Hexagonal Ba3SrCa2O6 from first principles

Ba3SrCa2O6 was built from BaSrO2 (P-6m2; itself made from BaO by substitution) by replacing 66.7% of the Sr by Ca in an ordered pattern.

VASP relaxed the cell in r2SCAN, with PBE PAW potentials (O, Ca_sv, Sr_sv, Ba_sv_GW), a 520 eV cutoff, Gaussian smearing of 0.02 eV. That geometry also served for the hybrid HSEsol (VASP). A copy was also relaxed with PBEsol (VASP) and the machine-learned potential SevenNet-0.

Computing times, on virtual CPUs of a shared Intel Xeon server
Method | k-points | One run
r2SCAN (VASP) | 5×5×4 | 3.3 min on 2 CPUs
PBEsol (VASP) | 5×5×4 | 3.2 min on 1 CPU
LAK (VASP) | 5×5×4 | 11 min on 1 CPU
HSEsol (VASP) | 3×3×3 | 7.4 min on 12 CPUs
SevenNet-0 | n/a | under 1 s on 1 CPU
One run is the wall time to compute the 12-atom cell from scratch, at fixed geometry with those k-points, plus any analysis of its bands, orbitals and charges, which differs between methods.

Property | Method and value
Band gap (eV) | r2SCAN gives 3.14, HSEsol gives 4.02, PBEsol gives 2.67
Formation energy (eV/atom) | r2SCAN gives −2.852, PBEsol gives −2.700, SevenNet-0 gives −2.591
Volume per atom (Å³) | r2SCAN gives 17.61, PBEsol gives 17.13, SevenNet-0 gives 18.46
Bulk modulus (GPa) | SevenNet-0 gives 74
Harmonic-mean electron mass (m_e) | r2SCAN gives 0.659, PBEsol gives 0.635
Harmonic-mean hole mass (m_e) | r2SCAN gives 1.00, PBEsol gives 0.90

In r2SCAN the gap is indirect; the valence edge is mainly O p; the conduction edge is mainly Ba d and Ca d.

At 0 K, SevenNet-0 finds no imaginary vibration at the zone centre.

{"space_group": "P-62m (No. 189)", "abc_angstrom": [6.214, 6.214, 6.321], "angles": [90, 90, 120], "sites": [["O", "6i", 0, 0.3453, 0.2692], ["Ca", "2d", 0.3333, 0.6667, 0.5], ["Sr", "1b", 0, 0, 0.5], ["Ba", "3f", 0, 0.6662, 0]]}

Ba has 6 O at 2.62 to 2.71 Å; Sr has 6 O at 2.59 Å; Ca has 6 O at 2.50 Å.